Relaxed structures: LaWO4

Biaxial strain was applied to LaWO4 in the (010) plane. Positive strain is tensile. Indices refer to the conventional cell of the ordered crystal (C2/c). The atoms and the rest of the lattice relaxed, so that the only stress is the imposed one.

LaWO4 (C2/c), -1% biaxial strain in the (010) plane, relaxed in r2SCAN (VASP):
{"group": "C2/c", "cell": {"a": 6.926, "b": 11.754, "c": 5.071, "beta": 128.18}, "sites": [["La", "4e", 0, 0.1342, 0.75], ["O", "8f", 0.112, 0.3011, 0.1134], ["O", "8f", 0.2318, 0.4733, 0.7071], ["W", "4e", 0, 0.4115, 0.25]]}

LaWO4 (C2/c), -1% biaxial strain in the (010) plane, relaxed in PBEsol (VASP):
{"group": "C2/c", "cell": {"a": 6.877, "b": 11.658, "c": 5.045, "beta": 128.05}, "sites": [["La", "4e", 0, 0.1351, 0.75], ["O", "8f", 0.1126, 0.301, 0.1136], ["O", "8f", 0.2332, 0.4738, 0.7113], ["W", "4e", 0, 0.4132, 0.25]]}

LaWO4 (C2/c), +1% biaxial strain in the (010) plane, relaxed in r2SCAN (VASP):
{"group": "C2/c", "cell": {"a": 7.065, "b": 11.489, "c": 5.173, "beta": 128.18}, "sites": [["La", "4e", 0, 0.1342, 0.75], ["O", "8f", 0.1169, 0.2988, 0.1225], ["O", "8f", 0.229, 0.4722, 0.6999], ["W", "4e", 0, 0.4108, 0.25]]}

LaWO4 (C2/c), +1% biaxial strain in the (010) plane, relaxed in PBEsol (VASP):
{"group": "C2/c", "cell": {"a": 7.015, "b": 11.378, "c": 5.147, "beta": 128.05}, "sites": [["La", "4e", 0, 0.1351, 0.75], ["O", "8f", 0.1181, 0.2987, 0.1236], ["O", "8f", 0.2301, 0.4727, 0.7047], ["W", "4e", 0, 0.4128, 0.25]]}

LaWO4 (C2/c), +2% biaxial strain in the (010) plane, relaxed in r2SCAN (VASP):
{"group": "C2/c", "cell": {"a": 7.135, "b": 11.361, "c": 5.224, "beta": 128.18}, "sites": [["La", "4e", 0, 0.1343, 0.75], ["O", "8f", 0.1189, 0.2976, 0.1263], ["O", "8f", 0.2277, 0.4718, 0.6954], ["W", "4e", 0, 0.4105, 0.25]]}

LaWO4 (C2/c), +2% biaxial strain in the (010) plane, relaxed in PBEsol (VASP):
{"group": "C2/c", "cell": {"a": 7.085, "b": 11.245, "c": 5.198, "beta": 128.05}, "sites": [["La", "4e", 0, 0.1352, 0.75], ["O", "8f", 0.12, 0.2976, 0.1273], ["O", "8f", 0.2286, 0.4722, 0.7009], ["W", "4e", 0, 0.4127, 0.25]]}

LaWO4 (C2/c), +2% biaxial strain in the (010) plane, other dimensions held, relaxed in r2SCAN (VASP):
{"group": "C2/c", "cell": {"a": 7.135, "b": 11.618, "c": 5.224, "beta": 128.18}, "sites": [["La", "4e", 0, 0.1346, 0.75], ["O", "8f", 0.1161, 0.3002, 0.1218], ["O", "8f", 0.2281, 0.4724, 0.6937], ["W", "4e", 0, 0.4108, 0.25]]}

LaWO4 (C2/c), +2% biaxial strain in the (010) plane, other dimensions held, relaxed in PBEsol (VASP):
{"group": "C2/c", "cell": {"a": 7.085, "b": 11.516, "c": 5.198, "beta": 128.05}, "sites": [["La", "4e", 0, 0.1357, 0.75], ["O", "8f", 0.1167, 0.3003, 0.1222], ["O", "8f", 0.2289, 0.4732, 0.6996], ["W", "4e", 0, 0.4131, 0.25]]}
